Crystal record: Pb2CuWS6 (I4/m)

Pb2CuWS6 was modelled from Pb2CuWO6 (I4/m; itself made from Sr2CdWO6 by substitution) by replacing O by S.

Method
We optimised the atoms and lattice with plane-wave PBEsol in Quantum ESPRESSO, keeping the symmetry. For comparison we relaxed it with the machine-learned potential PET-MAD-S 1.6.

Computing times, on virtual CPUs of a shared server
Method | k-points | One run
PBEsol (Quantum ESPRESSO) | 6×6×6 | 8.9 min on 8 CPUs
PET-MAD-S 1.6 | n/a | under 1 s on 1 CPU
One run is the wall time to compute the 10-atom cell from scratch, at fixed geometry with those k-points, plus any analysis of its bands, orbitals and charges, which differs between methods.

A machine-learned potential finds that this structure, once disturbed, distorts and gains at least 56 meV per atom. The density of states is a broadened average over interpolated bands, and can be 20% or more from the value at the Fermi level itself. The formation energy's elemental references include the S8 molecule.

Properties
Method | Formation energy (eV/atom) | Volume per atom (Å³) | Density of states at E_F (states/eV per atom)
PBEsol | −0.316 | 20.06 | 0.57
PET-MAD-S 1.6 | n/a | 20.64 | n/a

It has no band gap in PBEsol, and the states at the Fermi level are mainly S p and W d.

Stability
At 0 K, PET-MAD-S 1.6 finds it unstable, with imaginary vibration at the zone centre (down to 48i cm⁻¹).

Structure
The crystal is tetragonal (I4/m). Its primitive cell in POSCAR format:
Pb2CuWS6
1.0
5.3541 0 4.3285
5.3541 0 -4.3285
-5.3541 4.3285 0
S Cu W Pb
6 1 1 2
Direct
0.8359 0.6549 0.4908
0.6549 0.1641 0.8191
0.3451 0.8359 0.1809
0.1641 0.3451 0.5092
0.2273 0.2273 0
0.7727 0.7727 0
0.5 0.5 0
0 0 0
0.25 0.75 0.5
0.75 0.25 0.5